Monoclinic CoPTe from first principles

The starting structure is a calculated one from the Alexandria database (agm003597795).

The geometry is from r2SCAN (our DFT code, 500 eV cutoff) under symmetry constraints. Single-point runs followed with the hybrid HSE06 (VASP). Values from PBEsol (our DFT code) and the machine-learned potential PET-OMat-S follow a separate relaxation.

Computing times, on virtual CPUs of a shared AMD EPYC server
Method | k-points | One run
r2SCAN (our DFT code) | 5×5×5 | 72 s on 1 CPU
r2SCAN (VASP) | 5×5×5 | not given
PBEsol (our DFT code) | 5×5×5 | 52 s on 1 CPU
r2SCAN+rVV10 (our DFT code) | 5×5×5 | 56 s on 1 CPU
mBEEF (VASP) | 5×5×5 | not given
HSE06 (VASP) | 3×3×3 | not given
HSE06 (our DFT code) | 3×3×3 | 77 s on 1 CPU
PET-OMat-S | n/a | under 1 s on 1 CPU
PBEsol+DMFT (w2dynamics) | 6×6×6 | not given
One run is the wall time to compute the 12-atom cell from scratch, at fixed geometry with those k-points, plus any analysis of its bands, orbitals and charges, which differs between methods. DMFT's k-points and times are for primitive cells, which can have fewer atoms, and one run covers its bands and all the iterations of its loop.

The properties listed below are for a state with no moment on Co. Spin-orbit coupling is left out of the properties listed below, though the crystal holds Te. The formation energy's elemental references include orthorhombic P.

The crystal is monoclinic (P21/c). Its primitive cell in extended XYZ format, in Å:
12
Lattice="6.0696 0 -0.0075 0 5.8246 0 -1.6217 0 5.7983" pbc="T T T"
P -0.631 0.772 5.027
P 5.079 5.053 0.764
P 4.268 3.684 3.663
P 0.18 2.141 2.128
Co 0.96 0.133 1.393
Co 3.488 5.692 4.397
Co 4.299 3.045 1.498
Co 0.149 2.779 4.293
Te 1.839 3.648 0.893
Te 2.609 2.177 4.898
Te 3.42 0.735 1.999
Te 1.028 5.089 3.792

Co has 3 P at 2.24 to 2.28 and 3 Te at 2.52 to 2.60 Å.

Property | r2SCAN | HSE06 | PBEsol | PET-OMat-S
Band gap (eV) | 0.05 | 0.56 | 0.00 | n/a
Formation energy (eV/atom) | −0.292 | n/a | −0.405 | −0.323
Volume per atom (Å³) | 17.08 | n/a | 16.55 | 17.24
Bulk modulus (GPa) | n/a | n/a | 135 | 115
Shear modulus (GPa) | n/a | n/a | 91 | 79
Debye temperature from elasticity (K) | n/a | n/a | 457 | 429
Highest TO phonon at Γ (cm⁻¹) | n/a | n/a | 393 | 374

Dynamical mean-field theory (PBEsol+DMFT in w2dynamics; U = 7.3 eV and J = 0.88 eV on Co d; a static U of 2 eV on P p and 2 eV on Te p) describes the paramagnet at 600 K. Such results depend on U and J, and some true Mott insulators stay metals. The paramagnet is a Fermi liquid. It has a mass enhancement of 1.1 and no large unscreened d moment.

At 0 K, PBEsol finds no imaginary vibration at the zone centre.